Relaxed structures: MgSiN2

A uniaxial stress strained MgSiN2 along [010]. Positive strain is tensile. The atoms and the rest of the lattice relaxed, so that the only stress is the imposed one.

MgSiN2 (Pna21), -1.2% uniaxial strain along [010], relaxed in PBEsol:
{"group": "Pna2_1", "cell": {"a": 5.302, "b": 6.394, "c": 5.009}, "sites": [["Mg", "4a", 0.0861, 0.6225, 0.9895], ["N", "4a", 0.0496, 0.0964, 0.3466], ["N", "4a", 0.1105, 0.6548, 0.4097], ["Si", "4a", 0.0703, 0.1255, 0.0001]]}

MgSiN2 (Pna21), +1.2% uniaxial strain along [010], relaxed in PBEsol:
{"group": "Pna2_1", "cell": {"a": 5.25, "b": 6.549, "c": 4.978}, "sites": [["Mg", "4a", 0.082, 0.623, 0.9869], ["N", "4a", 0.0469, 0.0949, 0.3483], ["N", "4a", 0.1072, 0.6561, 0.411], ["Si", "4a", 0.07, 0.1255, 0.9998]]}

MgSiN2 (Pna21), +2.4% uniaxial strain along [010], relaxed in PBEsol:
{"group": "Pna2_1", "cell": {"a": 5.222, "b": 6.627, "c": 4.961}, "sites": [["Mg", "4a", 0.08, 0.6232, 0.9855], ["N", "4a", 0.0454, 0.0942, 0.3492], ["N", "4a", 0.1055, 0.6566, 0.4117], ["Si", "4a", 0.0698, 0.1254, 0.9996]]}

MgSiN2 (Pna21), +2.4% uniaxial strain along [010], other dimensions held, relaxed in PBEsol:
{"group": "Pna2_1", "cell": {"a": 5.276, "b": 6.627, "c": 4.994}, "sites": [["Mg", "4a", 0.082, 0.6231, 0.986], ["N", "4a", 0.0459, 0.0939, 0.3482], ["N", "4a", 0.1076, 0.657, 0.4121], ["Si", "4a", 0.0694, 0.1255, 0.9997]]}
